YCr3ZnO8 (P3m1)

The starting structure is that of LiYMo3O8 (P3m1), with Mo replaced by Cr, and Li replaced by Zn.

VASP relaxed the atoms and the lattice in PBE+U, with PBE PAW potentials (O, Cr_pv, Zn, Y_sv), a 520 eV cutoff, Gaussian smearing of 0.05 eV, U = 3.7 eV on Cr d and 5×5×5 k-points along the computed cell's own vectors. r2SCAN was run once at that geometry, with no U, from the same starting spins. Its potential for Cr has the 3p shell in the core. The spins are collinear and spin–orbit coupling is left out, so no moment has an orbital part. An atom's moment is the part within a sphere round it, so the atoms' moments needn't add up to the cell's. In a test, such moments on V to Ni lay typically 0.2 to 0.4 μB from measured ordered moments. In a test, a search of spin orders like the one below ended with antiparallel spins for three in four known antiferromagnets, and with parallel ones for seven in eight ferromagnets.

Computing times, on virtual CPUs of a shared server
Method | k-points | Work | Runs | Total CPU time
PBE+U (VASP) | 5×5×5 | 1 cell of 13 atoms, relaxed | 8 | 3.7 h
r2SCAN (VASP) | 5×5×5 | 1 cell of 13 atoms, fixed geometry | 1 | 19 min
A total includes any relaxation, mostly from another method's geometry, and further runs for band edges, spin states, other properties or references, whose cells and meshes can differ.

A machine-learned potential finds that the relaxed structure, once disturbed, distorts and gains about 9 meV per atom or more. In a metal, r2SCAN tends to overstate moments. The PBE+U formation energy is against the pure elements, each relaxed by the same method but with no U on Cr. It includes the fitted corrections of Wang et al. (2021) that the Materials Project uses: −0.687 eV for each O and −1.999 eV for each Cr. In a test on known compounds, such values lay typically 0.05 eV per atom from measured enthalpies, and over 0.18 in one case of ten. It doesn't show whether the crystal is stable against other compounds.

The crystal is trigonal, P3m1 (No. 156), with a = 5.954 Å, c = 5.076 Å. These and the sites are of the conventional cell, and the computed one has 13 atoms.

Element | Site | Position | Spin moment in PBE+U (μB) | Spin moment in r2SCAN (μB)
O | 1a | 0, 0, 0.0605 | −0.02 | 0.01
O | 3d | 0.0146, 0.5073, 0.0491 | −0.25 | −0.19
O | 1b | 1/3, 2/3, 0.4479 | −0.04 | 0.02
O | 3d | 0.3146, 0.1573, 0.4732 | −0.06 | −0.03
Cr | 3d | 0.1727, 0.3453, 0.2462 | 2.65 | 2.51
Zn | 1a | 0, 0, 0.6963 | 0.00 | 0.01
Y | 1c | 2/3, 1/3, 0.7417 | 0.02 | 0.03

Property | Method and value
Net spin moment of the 13-atom cell | PBE+U gives 7.00 μB, r2SCAN gives 7.00 μB
Formation energy | PBE+U gives −2.390 eV/atom
Volume | PBE+U gives 11.99 Å³ per atom

In PBE+U the state given has parallel spins, and no gap or one of under 0.1 eV. Its spins started with sizes of 4 μB on Cr. The crystal was first relaxed from a start with parallel spins, and two other patterns of signs were then tried at that geometry. The first state is the one given. The nearest other had antiparallel spins that cancel, and lay 4 meV per atom of Cr above it. So small a difference leaves the true order open. The relaxation kept the symmetry of the atoms and their starting spins. Any distortions of under 0.02 Å were then averaged out.